Relaxed structures: Pb3ZrTi2O9

Biaxial strain was applied to Pb3ZrTi2O9 in the (001) plane. Positive strain is tensile. Indices refer to the conventional cell of the ordered crystal (Pmm2). On the tetragonal axes of the simpler crystal in which Ti and Zr aren't told apart, (001) is of the type {001}. The atoms and the rest of the lattice relaxed, so that the only stress is the imposed one.

Pb3ZrTi2O9 (Pmm2), +2% biaxial strain in the (001) plane, relaxed in PBEsol:
{"group": "Pmm2", "cell": {"a": 4.037, "b": 12.005, "c": 4.159}, "sites": [["O", "1b", 0, 0.5, 0.4833], ["O", "1c", 0.5, 0, 0.4901], ["O", "1d", 0.5, 0.5, 0.0305], ["O", "2g", 0, 0.1624, 0.4974], ["O", "2h", 0.5, 0.1626, 0.9982], ["O", "2h", 0.5, 0.3226, 0.4936], ["Pb", "1a", 0, 0, 0.1276], ["Pb", "2g", 0, 0.3238, 0.1261], ["Ti", "2h", 0.5, 0.1623, 0.5752], ["Zr", "1d", 0.5, 0.5, 0.5579]]}

Pb3ZrTi2O9 (Pmm2), +2% biaxial strain in the (001) plane, other dimensions held, relaxed in PBEsol:
{"group": "Pmm2", "cell": {"a": 4.037, "b": 12.005, "c": 4.29}, "sites": [["O", "1b", 0, 0.5, 0.4801], ["O", "1c", 0.5, 0, 0.4859], ["O", "1d", 0.5, 0.5, 0.0245], ["O", "2g", 0, 0.1625, 0.4931], ["O", "2h", 0.5, 0.163, 0.9861], ["O", "2h", 0.5, 0.323, 0.4898], ["Pb", "1a", 0, 0, 0.14], ["Pb", "2g", 0, 0.3246, 0.1378], ["Ti", "2h", 0.5, 0.1624, 0.5798], ["Zr", "1d", 0.5, 0.5, 0.567]]}
